Relaxed structures: W2Mo2SeTe7

In W2Mo2SeTe7, every W atom was replaced by Ta, Re or Pt. Each began in the structure of W2Mo2SeTe7, and the atoms and the lattice relaxed within its symmetry.

Ta2Mo2SeTe7 (Pm), relaxed in rVV10:
{"group": "Pm", "cell": {"a": 6.505, "b": 3.566, "c": 13.742, "beta": 93.53}, "sites": [["Mo", "1a", 0.5867, 0, 0.4971], ["Mo", "1b", 0.9456, 0.5, 0.5128], ["Se", "1a", 0.6697, 0, 0.1089], ["Ta", "1a", 0.036, 0, 0.0164], ["Ta", "1b", 0.4345, 0.5, 0.0127], ["Te", "1a", 0.1796, 0, 0.4017], ["Te", "1a", 0.2978, 0, 0.8617], ["Te", "1a", 0.8621, 0, 0.6561], ["Te", "1b", 0.1694, 0.5, 0.1668], ["Te", "1b", 0.3534, 0.5, 0.6098], ["Te", "1b", 0.671, 0.5, 0.3527], ["Te", "1b", 0.7942, 0.5, 0.894]]}

Re2Mo2SeTe7 (Pm), unstable to distortion according to a learned potential, relaxed in rVV10:
{"group": "Pm", "cell": {"a": 6.321, "b": 3.509, "c": 14.102, "beta": 93.0}, "sites": [["Mo", "1a", 0.5848, 0, 0.4973], ["Mo", "1b", 0.9464, 0.5, 0.512], ["Re", "1a", 0.0443, 0, 0.0167], ["Re", "1b", 0.4277, 0.5, 0.01], ["Se", "1a", 0.6711, 0, 0.1033], ["Te", "1a", 0.1801, 0, 0.3996], ["Te", "1a", 0.2938, 0, 0.8705], ["Te", "1a", 0.8606, 0, 0.6539], ["Te", "1b", 0.175, 0.5, 0.1571], ["Te", "1b", 0.3513, 0.5, 0.6118], ["Te", "1b", 0.6705, 0.5, 0.3546], ["Te", "1b", 0.7945, 0.5, 0.9038]]}

Pt2Mo2SeTe7 (Pm), unstable to distortion according to a learned potential, relaxed in rVV10:
{"group": "Pm", "cell": {"a": 6.689, "b": 3.815, "c": 12.747, "beta": 99.2}, "sites": [["Mo", "1a", 0.5588, 0, 0.5046], ["Mo", "1b", 0.9147, 0.5, 0.4907], ["Pt", "1a", 0.0078, 0, 0.981], ["Pt", "1b", 0.5171, 0.5, 0.9899], ["Se", "1a", 0.6422, 0, 0.8805], ["Te", "1a", 0.1929, 0, 0.6067], ["Te", "1a", 0.3714, 0, 0.1047], ["Te", "1a", 0.7737, 0, 0.3405], ["Te", "1b", 0.1498, 0.5, 0.8599], ["Te", "1b", 0.2807, 0.5, 0.3874], ["Te", "1b", 0.6999, 0.5, 0.6552], ["Te", "1b", 0.891, 0.5, 0.1082]]}
